Relaxed structures: Sr2Ir4InGe3

One point defect at a time was put into Sr2Ir4InGe3: Ir vacancy (site 1 of 3); Ge-on-Ir antisite (site 1 of 3); Ir vacancy (site 2 of 3). The perfect cell has 30 atoms. Its lattice was held, and the atoms relaxed.

A neutral Ir vacancy (site 1 of 3) in Sr2Ir4InGe3 (P-4m2), 30-atom cell, relaxed in r2SCAN:
{"group": "C222", "cell": {"a": 6.076, "b": 18.229, "c": 10.559}, "sites": [["Ge", "2d", 0, 0, 0.5], ["Ge", "4h", 0, 0.3354, 0.5], ["Ge", "4k", 0.25, 0.25, 0.1255], ["Ge", "8l", 0.2426, 0.0831, 0.8883], ["In", "2c", 0, 0.5, 0.5], ["In", "4h", 0, 0.1637, 0.5], ["Ir", "2b", 0, 0.5, 0], ["Ir", "4g", 0, 0.1707, 0], ["Ir", "4g", 0, 0.3332, 0], ["Ir", "4k", 0.25, 0.25, 0.3617], ["Ir", "8l", 0.2479, 0.0817, 0.6486], ["Sr", "4k", 0.25, 0.25, 0.7524], ["Sr", "8l", 0.2479, 0.4171, 0.2373]]}

A neutral Ir vacancy (site 1 of 3) in Sr2Ir4InGe3 (P-4m2), 30-atom cell, relaxed in PBEsol:
{"group": "C222", "cell": {"a": 6.027, "b": 18.082, "c": 10.554}, "sites": [["Ge", "2d", 0, 0, 0.5], ["Ge", "4h", 0, 0.3354, 0.5], ["Ge", "4k", 0.25, 0.25, 0.127], ["Ge", "8l", 0.2402, 0.0826, 0.8879], ["In", "2c", 0, 0.5, 0.5], ["In", "4h", 0, 0.1636, 0.5], ["Ir", "2b", 0, 0.5, 0], ["Ir", "4g", 0, 0.1711, 0], ["Ir", "4g", 0, 0.3333, 0], ["Ir", "4k", 0.25, 0.25, 0.3617], ["Ir", "8l", 0.2473, 0.0815, 0.6492], ["Sr", "4k", 0.25, 0.25, 0.7526], ["Sr", "8l", 0.2462, 0.4168, 0.2376]]}

A neutral Ge-on-Ir antisite (site 1 of 3) in Sr2Ir4InGe3 (P-4m2), 30-atom cell, relaxed in r2SCAN:
{"group": "C222", "cell": {"a": 6.076, "b": 18.229, "c": 10.559}, "sites": [["Ge", "2a", 0, 0, 0], ["Ge", "2d", 0, 0, 0.5], ["Ge", "4h", 0, 0.3328, 0.5], ["Ge", "4k", 0.25, 0.25, 0.1227], ["Ge", "8l", 0.245, 0.4137, 0.8744], ["In", "2c", 0, 0.5, 0.5], ["In", "4h", 0, 0.1665, 0.5], ["Ir", "2b", 0, 0.5, 0], ["Ir", "4g", 0, 0.1706, 0], ["Ir", "4g", 0, 0.3344, 0], ["Ir", "4k", 0.25, 0.25, 0.3581], ["Ir", "8l", 0.2444, 0.4148, 0.6405], ["Sr", "4k", 0.25, 0.25, 0.7553], ["Sr", "8l", 0.2456, 0.0826, 0.2428]]}

A neutral Ge-on-Ir antisite (site 1 of 3) in Sr2Ir4InGe3 (P-4m2), 30-atom cell, relaxed in PBEsol:
{"group": "C222", "cell": {"a": 6.027, "b": 18.082, "c": 10.554}, "sites": [["Ge", "2a", 0, 0, 0], ["Ge", "2d", 0, 0, 0.5], ["Ge", "4h", 0, 0.333, 0.5], ["Ge", "4k", 0.25, 0.25, 0.1243], ["Ge", "8l", 0.245, 0.4135, 0.8737], ["In", "2c", 0, 0.5, 0.5], ["In", "4h", 0, 0.1664, 0.5], ["Ir", "2b", 0, 0.5, 0], ["Ir", "4g", 0, 0.1705, 0], ["Ir", "4g", 0, 0.3341, 0], ["Ir", "4k", 0.25, 0.25, 0.358], ["Ir", "8l", 0.245, 0.4151, 0.6411], ["Sr", "4k", 0.25, 0.25, 0.755], ["Sr", "8l", 0.2461, 0.0826, 0.2427]]}

A neutral Ir vacancy (site 2 of 3) in Sr2Ir4InGe3 (P-4m2), 30-atom cell, relaxed in r2SCAN:
{"group": "C222", "cell": {"a": 6.076, "b": 18.229, "c": 10.559}, "sites": [["Ge", "2d", 0, 0, 0.5], ["Ge", "4h", 0, 0.3339, 0.5], ["Ge", "4k", 0.25, 0.25, 0.1252], ["Ge", "8l", 0.2409, 0.4172, 0.8892], ["In", "2c", 0, 0.5, 0.5], ["In", "4h", 0, 0.1626, 0.5], ["Ir", "2a", 0, 0, 0], ["Ir", "4g", 0, 0.1666, 0], ["Ir", "4g", 0, 0.329, 0], ["Ir", "4k", 0.25, 0.25, 0.3621], ["Ir", "8l", 0.2448, 0.4174, 0.6486], ["Sr", "4k", 0.25, 0.25, 0.7526], ["Sr", "8l", 0.2467, 0.0828, 0.237]]}

A neutral Ir vacancy (site 2 of 3) in Sr2Ir4InGe3 (P-4m2), 30-atom cell, relaxed in PBEsol:
{"group": "C222", "cell": {"a": 6.027, "b": 18.082, "c": 10.554}, "sites": [["Ge", "2d", 0, 0, 0.5], ["Ge", "4h", 0, 0.3339, 0.5], ["Ge", "4k", 0.25, 0.25, 0.1269], ["Ge", "8l", 0.2387, 0.4177, 0.8887], ["In", "2c", 0, 0.5, 0.5], ["In", "4h", 0, 0.1623, 0.5], ["Ir", "2a", 0, 0, 0], ["Ir", "4g", 0, 0.1666, 0], ["Ir", "4g", 0, 0.3286, 0], ["Ir", "4k", 0.25, 0.25, 0.3622], ["Ir", "8l", 0.2442, 0.4175, 0.6494], ["Sr", "4k", 0.25, 0.25, 0.7526], ["Sr", "8l", 0.245, 0.083, 0.2374]]}
